Relaxed structures from a DFT study of interstitial W in MoS2 (R3m)

They can include metastable forms and reference structures, such as a clean host or a free molecule. Learned potentials proposed many of the starting structures, and made any amorphous part.

A periodic cell (Mo16S32W, charge +4, atomic moments summing to 1.8 μB), relaxed in r2SCAN+rVV10:
49
Lattice="6.3508 -3.6667 -6.1949 0 7.3333 -6.1949 6.3508 3.6667 6.1949" pbc="T T T"
W 7.942 4.568 -9.208
S 6.3 3.611 -7.766
Mo 3.177 1.811 -6.179
Mo 6.358 1.78 -6.213
Mo 4.741 4.578 -6.216
Mo 7.941 4.562 -6.238
Mo 3.189 7.304 -6.199
S 6.353 3.648 -4.684
S 9.527 3.648 -4.683
S 7.94 6.396 -4.687
S 6.338 -1.851 -4.612
S 4.763 0.911 -4.629
S 7.94 0.913 -4.634
S 3.194 3.637 -4.631
S 1.59 6.378 -4.615
S 4.783 6.387 -4.643
S 11.097 6.387 -4.642
S 4.731 -0.92 -1.579
S 7.94 -0.869 -1.576
S 6.342 1.851 -1.555
S 9.537 1.851 -1.555
S 1.589 4.521 -1.57
S 4.788 4.541 -1.551
S 11.091 4.541 -1.551
S 3.23 7.277 -1.569
S 6.385 7.303 -1.553
S 9.494 7.303 -1.553
S 3.184 1.82 -1.534
S 12.696 1.82 -1.533
S 7.94 4.566 -1.545
S 7.94 10.051 -1.534
Mo 6.326 -0.009 -0.026
Mo 9.556 -0.009 -0.026
Mo 1.59 2.738 0.004
Mo 4.787 2.74 0.02
Mo 7.941 2.73 0.012
Mo 11.095 2.74 0.02
Mo 3.173 5.446 -0.017
Mo 6.354 5.478 0.016
Mo 4.79 8.245 -0.019
Mo 7.941 8.203 0.023
Mo 6.342 10.971 -0.003
S 3.194 1.815 1.582
S 6.369 1.801 1.561
S 9.512 1.802 1.561
S 4.767 4.578 1.566
S 7.94 4.559 1.576
S 6.337 7.304 1.564
S 4.797 2.746 4.617

A periodic cell (Mo16S32W, charge +2), relaxed in r2SCAN+rVV10:
49
Lattice="6.3508 -3.6667 -6.1949 0 7.3333 -6.1949 6.3508 3.6667 6.1949" pbc="T T T"
W 7.942 4.582 -9.164
S 6.352 3.662 -7.727
S 9.529 3.661 -7.724
S 7.94 6.422 -7.727
Mo 3.177 1.832 -6.181
Mo 6.357 1.809 -6.199
Mo 4.747 4.594 -6.201
Mo 7.941 4.583 -6.144
S 6.386 -1.852 -4.673
S 4.75 6.426 -4.652
S 1.59 6.453 -4.676
S 4.759 0.914 -4.632
S 7.94 0.894 -4.647
S 3.179 3.661 -4.63
S 6.332 3.655 -4.637
S 9.547 3.654 -4.635
S 7.94 6.442 -4.641
S 11.13 6.427 -4.65
S 4.777 -0.926 -1.593
S 3.2 1.849 -1.589
S 12.68 1.848 -1.588
S 6.351 1.853 -1.557
S 9.53 1.852 -1.556
S 1.589 4.596 -1.587
S 11.1 4.578 -1.55
S 6.368 7.325 -1.551
S 9.511 7.324 -1.552
S 7.939 10.054 -1.581
S 4.779 4.578 -1.55
S 7.94 4.586 -1.544
Mo 3.197 -0.012 -0.071
Mo 1.59 2.767 -0.067
Mo 6.331 0.009 -0.013
Mo 9.55 0.009 -0.011
Mo 7.941 2.747 0.008
Mo 4.78 2.757 0.003
Mo 11.102 2.757 0.004
Mo 3.174 5.476 -0.004
Mo 6.354 5.498 0.014
Mo 7.941 8.23 0.01
Mo 4.782 8.26 -0.004
S 3.146 1.815 1.52
S 6.354 1.836 1.558
S 9.527 1.836 1.558
S 4.771 4.58 1.563
S 7.941 4.576 1.57
S 6.351 7.328 1.565
S 4.752 2.74 4.604
Mo 6.334 3.655 6.126

A periodic cell (Mo16S32W, charge +2, atomic moments summing to 1.7 μB), relaxed in r2SCAN+rVV10:
49
Lattice="6.3508 -3.6667 -6.1949 0 7.3333 -6.1949 6.3508 3.6667 6.1949" pbc="T T T"
W 7.948 4.52 -9.164
S 6.307 3.602 -7.752
S 4.765 6.392 -7.781
Mo 3.176 1.812 -6.164
Mo 6.374 1.785 -6.179
Mo 9.508 1.784 -6.177
Mo 4.743 4.58 -6.195
Mo 7.94 4.566 -6.206
Mo 6.329 7.317 -6.206
Mo 9.554 7.315 -6.203
S 6.409 -1.86 -4.673
S 6.358 3.656 -4.653
S 9.521 3.656 -4.651
S 1.584 6.433 -4.684
S 7.94 6.392 -4.661
S 4.764 0.894 -4.616
S 7.939 0.872 -4.628
S 3.184 3.646 -4.619
S 4.753 6.408 -4.649
S 11.128 6.41 -4.647
S 7.943 -0.863 -1.582
S 3.204 1.83 -1.583
S 1.59 4.587 -1.587
S 3.221 7.272 -1.554
S 7.94 10.031 -1.576
S 4.76 10.056 -1.587
S 6.351 1.839 -1.543
S 9.53 1.838 -1.541
S 4.777 4.556 -1.527
S 7.94 4.565 -1.525
S 11.102 4.555 -1.527
S 6.371 7.297 -1.541
S 9.507 7.296 -1.543
Mo 3.188 -0.025 -0.058
Mo 1.59 2.757 -0.074
Mo 4.78 2.732 0.02
Mo 7.941 2.726 0.024
Mo 11.103 2.732 0.021
Mo 6.355 5.479 0.031
Mo 4.787 8.248 0.004
Mo 7.941 8.204 0.019
S 3.121 1.812 1.52
S 6.354 1.801 1.568
S 9.528 1.801 1.568
S 4.767 4.561 1.579
S 7.941 4.555 1.589
S 6.348 7.311 1.577
S 6.325 5.497 4.611
Mo 6.339 3.64 6.133

A periodic cell (Mo16S32W), relaxed in r2SCAN+rVV10:
49
Lattice="6.3508 -3.6667 -6.1949 0 7.3333 -6.1949 6.3508 3.6667 6.1949" pbc="T T T"
W 7.94 4.529 -9.117
S 6.289 3.616 -7.783
S 4.749 0.909 -7.71
Mo 7.94 4.568 -6.27
Mo 4.76 -0.917 -6.158
Mo 3.171 1.833 -6.155
Mo 6.377 1.805 -6.175
Mo 9.503 1.806 -6.175
Mo 1.589 4.575 -6.161
Mo 4.736 4.621 -6.193
Mo 6.314 7.324 -6.205
Mo 9.566 7.324 -6.205
S 6.436 -1.878 -4.675
S 6.37 3.695 -4.673
S 9.508 3.695 -4.672
S 4.732 6.439 -4.651
S 7.94 6.377 -4.689
S 11.149 6.439 -4.65
S 1.592 6.521 -4.687
S 4.765 0.915 -4.608
S 7.94 0.887 -4.618
S 3.183 3.675 -4.611
S 7.94 -0.826 -1.651
S 4.787 -0.93 -1.613
S 3.207 1.865 -1.593
S 12.674 1.864 -1.591
S 1.589 4.622 -1.593
S 3.24 7.283 -1.588
S 7.941 10.044 -1.594
S 6.348 1.848 -1.536
S 9.533 1.849 -1.535
S 4.78 4.577 -1.515
S 7.941 4.58 -1.516
S 6.379 7.318 -1.534
S 9.501 7.317 -1.535
Mo 3.199 -0.005 -0.094
Mo 1.59 2.782 -0.074
Mo 7.941 2.744 0.027
Mo 4.771 2.75 0.036
Mo 6.36 5.5 0.04
Mo 4.792 8.287 0.003
S 3.096 1.788 1.518
S 6.353 1.815 1.57
S 9.527 1.815 1.571
S 4.764 4.582 1.586
S 7.941 4.57 1.601
S 6.346 7.342 1.583
S 4.745 2.737 4.585
Mo 6.333 3.662 6.102

A periodic cell (Mo16S32W, atomic moments summing to 1.7 μB), relaxed in r2SCAN+rVV10:
49
Lattice="6.3508 -3.6667 -6.1949 0 7.3333 -6.1949 6.3508 3.6667 6.1949" pbc="T T T"
W 7.94 4.609 -9.118
S 6.326 3.642 -7.759
Mo 4.755 -0.911 -6.18
Mo 3.174 1.827 -6.172
Mo 6.372 1.795 -6.18
Mo 9.511 1.795 -6.18
Mo 4.753 4.597 -6.194
Mo 7.942 4.607 -6.173
S 6.417 -1.88 -4.686
S 4.733 6.426 -4.653
S 11.147 6.426 -4.654
S 1.589 6.493 -4.68
S 4.764 0.91 -4.618
S 7.94 0.874 -4.635
S 3.175 3.671 -4.627
S 6.359 3.664 -4.646
S 9.522 3.664 -4.646
S 7.94 6.431 -4.634
S 4.798 -0.935 -1.594
S 7.938 -0.839 -1.589
S 3.207 1.851 -1.602
S 12.673 1.851 -1.6
S 1.589 4.609 -1.594
S 3.203 7.306 -1.567
S 6.353 1.852 -1.546
S 9.527 1.851 -1.545
S 4.778 4.58 -1.537
S 7.94 4.577 -1.531
S 11.102 4.58 -1.536
S 6.364 7.318 -1.548
S 9.515 7.317 -1.548
Mo 3.191 -0.017 -0.092
Mo 1.591 2.768 -0.085
Mo 6.33 0.012 0.005
Mo 9.55 0.01 0.006
Mo 7.941 2.744 0.023
Mo 4.776 2.756 0.014
Mo 6.357 5.494 0.022
Mo 7.941 8.239 -0.003
Mo 4.776 8.263 0
S 3.115 1.788 1.508
S 6.348 1.837 1.575
S 9.533 1.836 1.575
S 4.767 4.577 1.576
S 7.941 4.576 1.584
S 6.354 7.338 1.567
S 4.73 2.732 4.601
S 7.94 2.713 4.584
Mo 6.341 3.649 6.102

A periodic cell (Mo16S32W, charge +1, atomic moments summing to 0.8 μB), relaxed in r2SCAN+rVV10:
49
Lattice="6.3508 -3.6667 -6.1949 0 7.3333 -6.1949 6.3508 3.6667 6.1949" pbc="T T T"
W 7.94 4.557 -9.151
S 6.323 3.643 -7.745
Mo 4.755 -0.912 -6.181
Mo 3.177 1.833 -6.168
Mo 6.367 1.808 -6.183
Mo 9.515 1.808 -6.183
Mo 1.59 4.567 -6.179
Mo 4.746 4.604 -6.191
Mo 7.941 4.58 -6.183
S 6.412 -1.866 -4.689
S 4.737 6.435 -4.65
S 7.94 6.418 -4.651
S 1.591 6.487 -4.696
S 4.763 0.911 -4.62
S 7.94 0.884 -4.635
S 3.178 3.669 -4.62
S 6.349 3.67 -4.643
S 9.531 3.67 -4.642
S 11.144 6.435 -4.649
S 4.789 -0.933 -1.601
S 7.939 -0.879 -1.568
S 3.205 1.857 -1.6
S 12.675 1.856 -1.599
S 1.589 4.616 -1.59
S 7.94 10.047 -1.596
S 6.351 1.849 -1.546
S 9.529 1.849 -1.546
S 4.777 4.582 -1.535
S 7.94 4.585 -1.528
S 11.102 4.581 -1.535
S 3.206 7.309 -1.55
S 6.368 7.322 -1.542
S 9.511 7.322 -1.543
Mo 3.2 -0.01 -0.092
Mo 1.59 2.774 -0.083
Mo 6.325 0.001 -0.006
Mo 9.556 0 -0.005
Mo 7.941 2.744 0.017
Mo 4.777 2.755 0.013
Mo 6.355 5.5 0.026
Mo 4.783 8.27 0.004
S 3.12 1.801 1.505
S 6.351 1.83 1.564
S 9.53 1.83 1.565
S 4.767 4.578 1.574
S 7.941 4.575 1.583
S 6.352 7.336 1.574
S 4.74 2.734 4.596
Mo 6.332 3.657 6.103

A periodic cell (Mo16S32W, charge +3, atomic moments summing to 0.9 μB), relaxed in r2SCAN+rVV10:
49
Lattice="6.3508 -3.6667 -6.1949 0 7.3333 -6.1949 6.3508 3.6667 6.1949" pbc="T T T"
W 7.949 4.603 -9.183
S 6.322 3.632 -7.746
Mo 3.179 1.813 -6.178
Mo 6.352 1.785 -6.21
Mo 4.746 4.579 -6.207
Mo 7.94 4.559 -6.187
Mo 3.194 7.298 -6.238
Mo 6.325 7.322 -6.206
Mo 9.556 7.319 -6.203
S 6.34 3.639 -4.66
S 9.537 3.639 -4.657
S 7.939 6.407 -4.656
S 6.343 -1.895 -4.643
S 4.764 0.905 -4.63
S 7.939 0.897 -4.641
S 3.187 3.643 -4.63
S 1.583 6.415 -4.648
S 4.762 6.393 -4.643
S 11.119 6.395 -4.641
S 4.76 -0.933 -1.587
S 3.19 1.826 -1.555
S 6.347 1.839 -1.553
S 9.535 1.837 -1.551
S 12.69 1.826 -1.556
S 1.59 4.534 -1.569
S 11.093 4.549 -1.553
S 4.787 4.55 -1.553
S 7.94 10.039 -1.564
S 7.942 -0.902 -1.541
S 7.94 4.567 -1.542
S 3.207 7.301 -1.547
S 6.375 7.307 -1.547
S 9.503 7.306 -1.55
Mo 1.59 2.73 -0.011
Mo 4.785 2.742 0.013
Mo 7.942 2.729 0.012
Mo 11.1 2.742 0.014
Mo 3.179 5.451 -0.014
Mo 6.352 5.479 0.017
Mo 4.782 8.248 -0.007
Mo 7.942 8.211 0.018
Mo 6.333 10.963 -0.048
S 3.19 1.781 1.551
S 6.364 1.813 1.563
S 9.519 1.814 1.563
S 4.768 4.572 1.566
S 7.941 4.56 1.573
S 6.345 7.309 1.566
S 4.763 2.73 4.607

A periodic cell (Mo16S32W, charge +3, atomic moments summing to 2.7 μB), relaxed in r2SCAN+rVV10:
49
Lattice="6.3508 -3.6667 -6.1949 0 7.3333 -6.1949 6.3508 3.6667 6.1949" pbc="T T T"
W 7.94 4.554 -9.185
S 6.273 3.598 -7.766
Mo 3.179 1.814 -6.168
Mo 6.363 1.78 -6.195
Mo 4.744 4.585 -6.198
Mo 7.941 4.562 -6.229
Mo 3.19 7.305 -6.235
Mo 6.324 7.317 -6.205
Mo 9.558 7.317 -6.204
S 6.367 -1.864 -4.654
S 6.363 3.654 -4.67
S 9.517 3.655 -4.67
S 1.591 6.412 -4.66
S 7.94 6.384 -4.674
S 4.766 0.903 -4.621
S 7.94 0.891 -4.633
S 3.189 3.645 -4.621
S 4.763 6.399 -4.642
S 11.118 6.4 -4.641
S 4.754 -0.932 -1.584
S 7.94 -0.848 -1.582
S 3.196 1.827 -1.561
S 12.684 1.826 -1.56
S 1.589 4.55 -1.576
S 3.256 7.264 -1.571
S 7.939 10.037 -1.561
S 6.348 1.841 -1.545
S 9.532 1.841 -1.545
S 4.786 4.549 -1.539
S 11.094 4.548 -1.539
S 7.94 4.567 -1.53
S 6.378 7.302 -1.543
S 9.501 7.302 -1.543
Mo 1.59 2.741 -0.033
Mo 4.786 2.738 0.02
Mo 7.941 2.728 0.021
Mo 11.096 2.738 0.02
Mo 3.168 5.447 0.001
Mo 6.352 5.48 0.027
Mo 7.941 8.204 0.022
Mo 4.787 8.252 -0.003
Mo 6.341 10.971 -0.039
S 3.163 1.802 1.539
S 6.361 1.802 1.568
S 9.52 1.802 1.568
S 4.763 4.57 1.574
S 7.94 4.56 1.585
S 6.341 7.312 1.574
S 4.775 2.735 4.612

A periodic cell (Mo32S64W, charge +2), relaxed in r2SCAN+rVV10:
97
Lattice="-12.7017 0 0 -6.3508 -11 0 -6.3508 -3.6667 12.3898" pbc="T T T"
Mo -4.763 -2.749 0.042
S -15.881 -9.168 1.53
S -12.705 -9.156 1.539
S -9.524 -9.156 1.539
S -6.348 -9.168 1.531
S -14.282 -6.423 1.539
S -11.114 -6.416 1.534
S -7.946 -6.423 1.54
S -4.764 -6.426 1.547
S -12.692 -3.668 1.539
S -9.536 -3.668 1.539
S -11.114 -0.912 1.53
S -7.948 -0.911 1.547
S -1.579 -0.911 1.546
S -6.371 -3.677 1.554
S -3.156 -3.677 1.553
S -4.764 -0.892 1.553
S -19.053 -10.999 4.613
S -15.876 -10.999 4.612
S -12.694 -11.006 4.62
S -9.533 -11.006 4.62
S -14.307 -8.259 4.59
S -11.114 -8.271 4.593
S -7.92 -8.259 4.591
S -17.464 -8.248 4.612
S -15.88 -5.489 4.62
S -12.721 -5.487 4.593
S -9.506 -5.487 4.593
S -6.347 -5.489 4.62
S -14.299 -2.751 4.621
S -7.928 -2.751 4.62
S -11.114 -2.728 4.591
S -4.763 -2.749 4.628
Mo -12.722 -7.344 6.116
Mo -9.506 -7.344 6.116
Mo -11.114 -4.559 6.116
Mo -17.464 -10.082 6.168
Mo -14.288 -10.082 6.165
Mo -11.114 -10.092 6.18
Mo -7.939 -10.082 6.165
Mo -15.876 -7.332 6.166
Mo -6.351 -7.331 6.166
Mo -14.298 -4.577 6.181
Mo -7.928 -4.577 6.18
Mo -4.763 -4.583 6.182
Mo -12.701 -1.833 6.166
Mo -9.525 -1.833 6.166
Mo -6.351 -1.831 6.182
Mo -3.174 -1.832 6.182
S -19.053 -10.999 7.722
S -15.875 -10.999 7.722
S -12.705 -11 7.729
S -9.522 -11 7.729
S -17.464 -8.248 7.722
S -14.282 -8.245 7.712
S -11.113 -8.21 7.703
S -7.945 -8.245 7.712
S -15.88 -5.502 7.729
S -12.668 -5.518 7.703
S -9.559 -5.518 7.703
S -6.347 -5.502 7.729
S -11.113 -2.757 7.713
S -14.288 -2.744 7.73
S -7.939 -2.745 7.729
S -4.763 -2.749 7.738
W -11.114 -6.415 9.418
S -22.229 -12.832 10.812
S -19.057 -12.827 10.816
S -15.873 -12.827 10.816
S -12.702 -12.832 10.812
S -20.639 -10.088 10.816
S -17.465 -10.082 10.815
S -14.291 -10.088 10.816
S -11.115 -10.084 10.815
S -19.047 -7.331 10.816
S -15.884 -7.331 10.816
S -17.465 -4.582 10.811
S -14.291 -4.582 10.814
S -7.938 -4.582 10.815
S -12.705 -7.334 10.851
S -9.524 -7.335 10.851
S -11.114 -4.578 10.851
Mo -19.07 -14.658 12.376
Mo -15.86 -14.658 12.376
Mo -20.641 -11.916 12.37
Mo -17.465 -11.916 12.37
Mo -14.289 -11.916 12.37
Mo -11.114 -11.915 12.364
Mo -22.231 -9.184 12.376
Mo -19.053 -9.166 12.37
Mo -15.876 -9.165 12.37
Mo -12.7 -9.184 12.376
Mo -20.626 -6.405 12.376
Mo -17.465 -6.415 12.369
Mo -14.304 -6.405 12.376
Mo -15.877 -3.666 12.364
Mo -6.351 -3.666 12.364

A periodic cell (Mo32S64W), relaxed in r2SCAN+rVV10:
97
Lattice="-12.7017 0 0 -6.3508 -11 0 -6.3508 -3.6667 12.3898" pbc="T T T"
S -15.88 -9.166 1.529
S -12.699 -9.166 1.536
S -9.528 -9.167 1.534
S -6.346 -9.166 1.529
S -14.286 -6.413 1.538
S -11.114 -6.414 1.536
S -7.942 -6.414 1.538
S -12.702 -3.663 1.535
S -9.528 -3.664 1.536
S -6.328 -3.646 1.5
S -3.201 -3.644 1.498
S -11.113 -0.908 1.527
S -7.95 -0.904 1.544
S -4.762 -0.95 1.49
S -1.575 -0.904 1.542
S -4.762 -6.427 1.55
S -19.052 -10.988 4.602
S -15.877 -10.988 4.602
S -12.693 -10.998 4.612
S -9.533 -10.999 4.612
S -14.325 -8.258 4.561
S -11.113 -8.271 4.553
S -7.903 -8.258 4.561
S -17.464 -8.239 4.601
S -15.882 -5.475 4.612
S -12.73 -5.468 4.555
S -9.497 -5.468 4.555
S -6.344 -5.475 4.611
S -14.302 -2.738 4.612
S -11.114 -2.697 4.564
S -7.924 -2.737 4.612
S -4.762 -2.737 4.624
Mo -12.726 -7.334 6.061
Mo -9.5 -7.333 6.063
Mo -11.113 -4.544 6.068
Mo -12.7 -12.821 6.178
Mo -9.527 -12.821 6.179
Mo -17.465 -10.071 6.158
Mo -14.289 -10.067 6.151
Mo -11.114 -10.075 6.171
Mo -7.938 -10.067 6.151
Mo -15.874 -7.323 6.151
Mo -6.352 -7.323 6.151
Mo -14.294 -4.568 6.171
Mo -7.932 -4.567 6.17
Mo -4.762 -4.569 6.178
Mo -12.698 -1.823 6.152
Mo -9.529 -1.822 6.152
S -19.055 -10.988 7.71
S -15.874 -10.988 7.71
S -12.704 -10.979 7.721
S -9.524 -10.979 7.721
S -17.464 -8.235 7.71
S -14.27 -8.226 7.69
S -7.956 -8.227 7.69
S -11.114 -8.145 7.662
S -15.871 -5.495 7.721
S -12.625 -5.534 7.664
S -9.598 -5.532 7.663
S -6.355 -5.494 7.721
S -11.113 -2.757 7.692
S -14.281 -2.739 7.722
S -7.945 -2.738 7.721
S -4.763 -2.737 7.739
W -11.122 -6.435 9.437
S -11.116 -4.486 10.739
S -22.226 -12.827 10.811
S -19.059 -12.821 10.816
S -15.871 -12.821 10.816
S -12.702 -12.826 10.811
S -20.637 -10.088 10.819
S -17.464 -10.08 10.817
S -14.293 -10.089 10.82
S -11.114 -10.086 10.805
S -12.769 -7.373 10.776
S -9.459 -7.376 10.769
S -19.044 -7.329 10.816
S -15.886 -7.329 10.817
S -17.464 -4.582 10.809
S -14.298 -4.575 10.799
S -7.928 -4.575 10.797
Mo -11.117 -6.421 12.294
Mo -20.639 -11.913 12.374
Mo -17.465 -11.915 12.368
Mo -14.29 -11.914 12.373
Mo -11.113 -11.914 12.363
Mo -19.052 -9.164 12.369
Mo -15.878 -9.164 12.37
Mo -12.685 -9.191 12.375
Mo -9.542 -9.191 12.374
Mo -17.465 -6.415 12.372
Mo -14.307 -6.381 12.372
Mo -7.921 -6.38 12.37
Mo -15.879 -3.661 12.36
Mo -12.735 -3.664 12.368
Mo -9.491 -3.666 12.366
Mo -6.348 -3.662 12.359

A periodic cell (Mo32S64W, charge +1, atomic moments summing to 0.8 μB), relaxed in r2SCAN+rVV10:
97
Lattice="-12.7017 0 0 -6.3508 -11 0 -6.3508 -3.6667 12.3898" pbc="T T T"
Mo -4.764 -2.751 0.003
S -15.882 -9.17 1.527
S -12.703 -9.16 1.537
S -9.525 -9.161 1.537
S -6.347 -9.17 1.526
S -14.28 -6.423 1.538
S -11.115 -6.417 1.532
S -7.948 -6.424 1.539
S -12.694 -3.669 1.536
S -9.535 -3.669 1.537
S -6.354 -3.668 1.54
S -3.173 -3.667 1.539
S -11.114 -0.911 1.525
S -7.95 -0.909 1.548
S -4.763 -0.914 1.537
S -1.576 -0.909 1.546
S -4.762 -6.431 1.551
S -19.051 -10.994 4.608
S -15.877 -10.994 4.607
S -12.695 -11.005 4.614
S -9.531 -11.005 4.614
S -14.32 -8.263 4.572
S -11.112 -8.276 4.564
S -7.906 -8.263 4.573
S -17.464 -8.246 4.607
S -15.881 -5.486 4.615
S -12.726 -5.479 4.567
S -9.5 -5.48 4.566
S -6.345 -5.486 4.615
S -14.299 -2.746 4.615
S -11.114 -2.708 4.573
S -7.927 -2.746 4.614
S -4.762 -2.746 4.625
Mo -12.725 -7.342 6.077
Mo -9.502 -7.341 6.078
Mo -11.113 -4.551 6.079
Mo -17.464 -10.077 6.164
Mo -14.289 -10.076 6.156
Mo -11.114 -10.088 6.172
Mo -7.939 -10.076 6.158
Mo -15.876 -7.33 6.157
Mo -6.352 -7.329 6.157
Mo -14.297 -4.575 6.174
Mo -7.931 -4.575 6.173
Mo -4.763 -4.58 6.178
Mo -12.7 -1.829 6.158
Mo -9.528 -1.828 6.156
Mo -6.351 -1.828 6.177
Mo -3.174 -1.828 6.178
S -19.055 -10.996 7.716
S -15.873 -10.997 7.716
S -12.703 -10.992 7.722
S -9.524 -10.992 7.724
S -17.464 -8.241 7.717
S -14.272 -8.235 7.698
S -11.112 -8.179 7.666
S -7.954 -8.236 7.698
S -15.875 -5.499 7.723
S -12.643 -5.528 7.667
S -9.582 -5.529 7.668
S -6.353 -5.499 7.723
S -11.114 -2.763 7.698
S -14.285 -2.745 7.723
S -7.942 -2.745 7.721
S -4.764 -2.746 7.734
W -11.118 -6.424 9.408
S -22.227 -12.832 10.808
S -19.056 -12.83 10.818
S -15.872 -12.829 10.815
S -12.701 -12.832 10.809
S -20.64 -10.088 10.817
S -17.465 -10.083 10.815
S -14.29 -10.089 10.816
S -11.114 -10.082 10.816
S -12.728 -7.352 10.824
S -9.5 -7.352 10.822
S -19.047 -7.332 10.813
S -15.882 -7.333 10.815
S -17.464 -4.584 10.808
S -14.289 -4.584 10.812
S -7.939 -4.584 10.812
S -11.114 -4.549 10.816
Mo -20.642 -11.918 12.369
Mo -17.465 -11.917 12.367
Mo -14.289 -11.917 12.369
Mo -11.114 -11.916 12.361
Mo -19.054 -9.165 12.367
Mo -15.877 -9.166 12.367
Mo -12.696 -9.188 12.382
Mo -9.534 -9.187 12.381
Mo -17.465 -6.416 12.367
Mo -14.304 -6.4 12.38
Mo -7.924 -6.399 12.378
Mo -15.877 -3.666 12.359
Mo -12.723 -3.665 12.377
Mo -9.505 -3.663 12.377
Mo -6.351 -3.667 12.359

A periodic cell (Mo32S64W, charge +3, atomic moments summing to 2.7 μB), relaxed in r2SCAN+rVV10:
97
Lattice="-12.7017 0 0 -6.3508 -11 0 -6.3508 -3.6667 12.3898" pbc="T T T"
S -11.114 -6.419 1.549
S -6.342 -3.662 1.527
S -3.185 -3.662 1.526
S -11.114 -0.913 1.55
S -4.763 -0.929 1.525
S -15.882 -9.171 1.551
S -12.705 -9.171 1.551
S -9.523 -9.171 1.552
S -6.347 -9.171 1.55
S -14.293 -6.42 1.552
S -7.935 -6.421 1.554
S -4.763 -6.428 1.559
S -12.702 -3.663 1.552
S -9.526 -3.663 1.553
S -7.947 -0.912 1.558
S -1.58 -0.913 1.558
S -19.053 -11.003 4.615
S -15.875 -11.003 4.615
S -12.692 -11.011 4.619
S -9.534 -11.011 4.62
S -14.3 -8.258 4.599
S -11.113 -8.272 4.607
S -7.926 -8.258 4.601
S -17.464 -8.25 4.614
S -15.879 -5.489 4.62
S -12.718 -5.49 4.608
S -9.508 -5.491 4.608
S -6.347 -5.489 4.62
S -14.3 -2.755 4.621
S -7.926 -2.755 4.62
S -4.762 -2.752 4.625
S -11.113 -2.738 4.602
Mo -12.718 -7.344 6.136
Mo -9.509 -7.344 6.137
Mo -11.114 -4.565 6.138
Mo -17.464 -10.084 6.169
Mo -14.286 -10.087 6.166
Mo -11.114 -10.107 6.182
Mo -7.942 -10.087 6.167
Mo -15.878 -7.331 6.166
Mo -6.349 -7.331 6.167
Mo -14.308 -4.574 6.185
Mo -7.92 -4.574 6.184
Mo -4.763 -4.582 6.182
Mo -12.705 -1.836 6.168
Mo -9.522 -1.835 6.167
Mo -6.349 -1.836 6.182
Mo -3.177 -1.836 6.183
S -19.054 -11.001 7.723
S -15.874 -11.001 7.723
S -12.707 -11.011 7.731
S -9.521 -11.011 7.732
S -14.293 -8.254 7.714
S -7.933 -8.254 7.715
S -17.464 -8.249 7.723
S -11.113 -8.237 7.703
S -15.888 -5.503 7.732
S -12.689 -5.509 7.705
S -9.538 -5.509 7.705
S -6.339 -5.502 7.731
S -4.764 -2.752 7.74
S -14.295 -2.742 7.733
S -11.113 -2.745 7.716
S -7.933 -2.742 7.732
W -11.114 -6.42 9.374
S -22.229 -12.835 10.826
S -19.062 -12.822 10.832
S -15.867 -12.822 10.832
S -12.7 -12.835 10.827
S -20.634 -10.099 10.833
S -17.464 -10.084 10.834
S -14.295 -10.099 10.833
S -11.114 -10.107 10.822
S -12.77 -7.375 10.819
S -9.458 -7.374 10.818
S -19.036 -7.333 10.832
S -15.892 -7.333 10.832
S -17.465 -4.583 10.826
S -14.308 -4.574 10.82
S -7.92 -4.574 10.82
S -11.114 -4.506 10.816
Mo -20.644 -11.92 12.386
Mo -17.465 -11.922 12.385
Mo -14.286 -11.92 12.387
Mo -11.114 -11.923 12.38
Mo -19.056 -9.165 12.386
Mo -15.874 -9.165 12.387
Mo -12.69 -9.195 12.383
Mo -9.539 -9.194 12.382
Mo -17.465 -6.413 12.387
Mo -14.307 -6.394 12.382
Mo -11.114 -6.418 12.361
Mo -7.922 -6.394 12.382
Mo -15.882 -3.665 12.379
Mo -12.732 -3.666 12.381
Mo -9.497 -3.665 12.381
Mo -6.347 -3.666 12.379

A periodic cell (Mo16S32W, charge +3, net moment 3 μB), relaxed in HSE06:
49
Lattice="6.3508 -3.6667 -6.1949 0 7.3333 -6.1949 6.3508 3.6667 6.1949" pbc="T T T"
W 7.94 4.555 -9.201
S 4.754 6.401 -7.759
S 6.282 3.604 -7.744
Mo 3.18 1.814 -6.168
Mo 6.363 1.784 -6.198
Mo 4.745 4.584 -6.2
Mo 7.941 4.562 -6.227
Mo 3.189 7.306 -6.233
Mo 6.325 7.317 -6.207
Mo 9.556 7.317 -6.206
S 6.375 -1.867 -4.675
S 7.94 0.889 -4.656
S 6.363 3.654 -4.687
S 9.518 3.654 -4.686
S 1.591 6.42 -4.679
S 4.761 6.401 -4.663
S 7.94 6.385 -4.691
S 11.12 6.401 -4.662
S 4.768 0.903 -4.641
S 3.19 3.645 -4.64
S 7.94 -0.858 -1.559
S 1.589 4.551 -1.558
S 4.776 10.068 -1.563
S 3.198 1.827 -1.544
S 6.348 1.841 -1.526
S 9.532 1.841 -1.525
S 12.682 1.827 -1.542
S 4.786 4.548 -1.52
S 11.095 4.547 -1.52
S 7.94 4.566 -1.51
S 3.248 7.27 -1.549
S 6.378 7.301 -1.522
S 9.502 7.301 -1.522
S 7.94 10.034 -1.542
Mo 1.59 2.741 -0.032
Mo 4.784 2.737 0.024
Mo 7.941 2.725 0.022
Mo 11.097 2.737 0.025
Mo 3.168 5.45 -0.003
Mo 6.35 5.481 0.027
Mo 7.941 8.206 0.028
Mo 4.785 8.251 -0.005
Mo 6.342 10.973 -0.037
S 3.156 1.799 1.518
S 6.36 1.801 1.55
S 9.521 1.801 1.55
S 4.762 4.569 1.554
S 7.94 4.56 1.564
S 6.341 7.312 1.555
